Relaxed structures: CaBi2O4

In CaBi2O4, a fraction x of the O atoms was replaced by S. Every composition used one cell of 7 atoms with 4 of these sites, and the atoms and the lattice relaxed.

CaBi2SO3 (Cm), relaxed in PBEsol (our DFT code):
{"group": "Cm", "cell": {"a": 11.18, "b": 3.536, "c": 7.469, "beta": 103.01}, "sites": [["Bi", "2a", 0.2279, 0, 0.7839], ["Bi", "2a", 0.2591, 0.5, 0.2391], ["Ca", "2a", 0.0011, 0, 0.0225], ["O", "2a", 0.1351, 0.5, 0.9703], ["O", "2a", 0.1523, 0, 0.2854], ["O", "2a", 0.3615, 0, 0.0394], ["S", "2a", 0.3631, 0.5, 0.6595]]}

CaBi2SO3 (Cm), relaxed in LDA (CP2K):
{"group": "Cm", "cell": {"a": 11.028, "b": 3.519, "c": 7.302, "beta": 102.6}, "sites": [["Bi", "2a", 0.2262, 0, 0.7743], ["Bi", "2a", 0.2607, 0.5, 0.2402], ["Ca", "2a", 0.0013, 0, 0.0265], ["O", "2a", 0.1326, 0.5, 0.9672], ["O", "2a", 0.1517, 0, 0.2949], ["O", "2a", 0.3598, 0, 0.0395], ["S", "2a", 0.3677, 0.5, 0.6574]]}

CaBi2S2O2 (Cm), relaxed in PBEsol (our DFT code):
{"group": "Cm", "cell": {"a": 12.353, "b": 3.702, "c": 7.317, "beta": 107.79}, "sites": [["Bi", "2a", 0.244, 0, 0.7514], ["Bi", "2a", 0.2552, 0.5, 0.2357], ["Ca", "2a", 0.0118, 0, 0.9401], ["O", "2a", 0.1336, 0.5, 0.9485], ["O", "2a", 0.3347, 0.5, 0.7012], ["S", "2a", 0.1304, 0, 0.3344], ["S", "2a", 0.3902, 0, 0.0887]]}

CaBi2S2O2 (Cm), relaxed in LDA (CP2K):
{"group": "Cm", "cell": {"a": 12.187, "b": 3.68, "c": 7.083, "beta": 106.89}, "sites": [["Bi", "2a", 0.2433, 0, 0.7576], ["Bi", "2a", 0.256, 0.5, 0.2515], ["Ca", "2a", 0.012, 0, 0.9303], ["O", "2a", 0.1369, 0.5, 0.9453], ["O", "2a", 0.335, 0.5, 0.6888], ["S", "2a", 0.1226, 0, 0.3323], ["S", "2a", 0.3942, 0, 0.0941]]}

CaBi2S3O (Cm), relaxed in r2SCAN (our DFT code):
{"group": "Cm", "cell": {"a": 13.525, "b": 3.956, "c": 6.93, "beta": 108.98}, "sites": [["Bi", "2a", 0.2245, 0, 0.6819], ["Bi", "2a", 0.2563, 0.5, 0.2349], ["Ca", "2a", 0.0151, 0, 0.0639], ["O", "2a", 0.1692, 0, 0.3359], ["S", "2a", 0.1045, 0.5, 0.8818], ["S", "2a", 0.3547, 0.5, 0.6749], ["S", "2a", 0.3757, 0, 0.1267]]}

CaBi2S3O (Cm), relaxed in LDA (CP2K):
{"group": "Cm", "cell": {"a": 13.271, "b": 3.893, "c": 6.804, "beta": 108.2}, "sites": [["Bi", "2a", 0.2294, 0, 0.7043], ["Bi", "2a", 0.2524, 0.5, 0.2429], ["Ca", "2a", 0.0148, 0, 0.0622], ["O", "2a", 0.1667, 0, 0.3312], ["S", "2a", 0.1028, 0.5, 0.8734], ["S", "2a", 0.361, 0.5, 0.6719], ["S", "2a", 0.3729, 0, 0.114]]}

CaBi2S4 (C2/m), relaxed in PBEsol (our DFT code):
{"group": "C2/m", "cell": {"a": 13.53, "b": 3.997, "c": 7.269, "beta": 102.67}, "sites": [["Bi", "4i", 0.2492, 0, 0.7508], ["Ca", "2a", 0, 0, 0], ["S", "4i", 0.1261, 0.5, 0.905], ["S", "4i", 0.1383, 0, 0.3496]]}

CaBi2S4 (C2/m), relaxed in LDA (CP2K):
{"group": "C2/m", "cell": {"a": 13.362, "b": 3.975, "c": 7.223, "beta": 102.39}, "sites": [["Bi", "4i", 0.25, 0.5, 0.2498], ["Ca", "2a", 0, 0, 0], ["S", "4i", 0.1253, 0.5, 0.9043], ["S", "4i", 0.1355, 0, 0.3509]]}
